Relaxed structures: Mg5Au

Films of Mg5Au with (10-10) faces were cut to different thicknesses. Each has the bulk's composition, and bare surfaces. Indices refer to the conventional cell of the ordered crystal (R32). On the hexagonal axes of the simpler crystal in which Mg and Au aren't told apart, (10-10) is of the type {11-20}. The in-plane lattice was held at the bulk's, and all atoms relaxed.

Mg5Au (R32), relaxed in PBE (VASP):
{"group": "R32", "cell": {"a": 5.347, "c": 14.814}, "sites": [["Au", "3a", 0, 0, 0], ["Mg", "6c", 0, 0, 0.3358], ["Mg", "9e", 0, 0.6539, 0.5]]}

The (10-10) surface of Mg5Au (R32), 4.6 Å film, relaxed in PBE (VASP):
18
Lattice="5.3468 0 0 0 14.8147 0 0 0 16.2054" pbc="T T F"
Mg 2.56 0.051 6.119
Mg 0.814 2.847 6.379
Mg 3.022 5.005 6.498
Mg 0.951 12.097 6.479
Mg 0.987 7.352 6.75
Au 2.458 9.847 7.395
Mg 5.237 0.002 7.858
Mg 3.603 2.454 7.976
Au 5.299 4.938 8.103
Mg 3.558 12.346 8.103
Mg 3.603 7.422 8.23
Mg 5.237 9.874 8.347
Au 2.458 0.03 8.811
Mg 0.987 2.524 9.455
Mg 3.022 4.871 9.708
Mg 0.951 12.594 9.726
Mg 0.814 7.03 9.826
Mg 2.56 9.825 10.087

The (10-10) surface of Mg5Au (R32), 6.2 Å film, relaxed in PBE (VASP):
24
Lattice="5.3468 0 0 0 14.8147 0 0 0 17.7489" pbc="T T F"
Mg 3.586 5.227 6.214
Mg 0.868 12.352 6.371
Mg 2.31 0.435 6.666
Mg 1.132 3.479 6.738
Mg 1.028 7.148 6.734
Au 2.349 9.871 7.233
Mg 5.101 9.878 7.751
Mg 3.451 12.349 7.785
Mg 3.834 2.689 8.085
Mg 3.533 7.534 8.204
Mg 5.1 14.77 8.278
Au 5.134 5.22 8.428
Au 2.461 14.533 9.321
Mg 2.427 4.983 9.471
Mg 0.859 12.218 9.545
Mg 1.16 2.249 9.664
Mg 0.778 7.404 9.964
Mg 2.428 9.875 9.998
Au 5.023 9.882 10.515
Mg 3.806 1.459 11.011
Mg 3.701 12.605 11.015
Mg 4.984 4.503 11.083
Mg 3.542 7.401 11.378
Mg 0.912 14.526 11.535

The (10-10) surface of Mg5Au (R32), 7.7 Å film, relaxed in PBE (VASP):
30
Lattice="5.3468 0 0 0 14.8147 0 0 0 19.2924" pbc="T T F"
Mg 1.221 12.74 6.136
Mg 2.988 0.773 6.222
Mg 3.314 4.782 6.574
Mg 0.533 6.371 6.816
Mg 0.797 3.117 6.9
Mg 3.053 7.884 6.937
Au 2.568 10.579 7.287
Mg 5.295 9.818 7.505
Mg 3.788 12.975 7.649
Mg 0.486 0.295 8.056
Mg 3.644 2.436 8.591
Au 5.057 4.76 8.922
Mg 1.104 12.223 9.167
Mg 2.371 5.559 9.526
Au 2.778 0 9.646
Mg 4.986 7.407 9.646
Mg 2.371 9.256 9.766
Mg 1.104 2.592 10.126
Au 5.057 10.055 10.37
Mg 3.644 12.378 10.701
Mg 0.486 14.52 11.236
Mg 3.788 1.84 11.643
Mg 5.295 4.997 11.788
Au 2.568 4.236 12.005
Mg 3.053 6.931 12.356
Mg 0.797 11.698 12.392
Mg 0.533 8.443 12.476
Mg 3.314 10.032 12.718
Mg 2.988 14.042 13.071
Mg 1.221 2.075 13.156

The (10-10) surface of Mg5Au (R32), 9.3 Å film, relaxed in PBE (VASP):
36
Lattice="5.3468 0 0 0 14.8147 0 0 0 20.836" pbc="T T F"
Mg 3.434 0.614 6.012
Mg 3.376 4.72 6.3
Mg 1.062 12.687 6.31
Mg 0.694 6.281 6.497
Mg 0.78 3.156 6.753
Mg 3.186 7.773 7.503
Au 2.474 10.687 7.466
Mg 0.825 0.363 7.821
Mg 5.138 10.13 7.838
Mg 3.695 13.16 8.092
Mg 3.53 2.253 8.462
Au 4.925 4.893 8.686
Mg 2.295 5.047 9.292
Mg 0.583 7.509 9.264
Mg 1.052 12.398 9.556
Mg 0.794 2.622 9.939
Mg 2.465 9.815 10.003
Au 2.467 0.037 10.074
Mg 5.138 0.062 10.833
Au 5.14 9.839 10.762
Mg 3.467 7.254 10.897
Mg 3.726 12.293 11.28
Mg 4.969 4.83 11.544
Mg 3.257 2.367 11.572
Au 2.252 4.984 12.15
Mg 0.857 7.624 12.373
Mg 1.021 11.532 12.744
Mg 3.498 9.514 13.015
Mg 2.465 14.561 12.998
Mg 0.512 2.103 13.333
Au 5.148 14.005 13.37
Mg 3.454 6.72 14.083
Mg 3.368 3.596 14.339
Mg 0.702 5.157 14.536
Mg 3.735 12.004 14.526
Mg 0.761 9.262 14.824
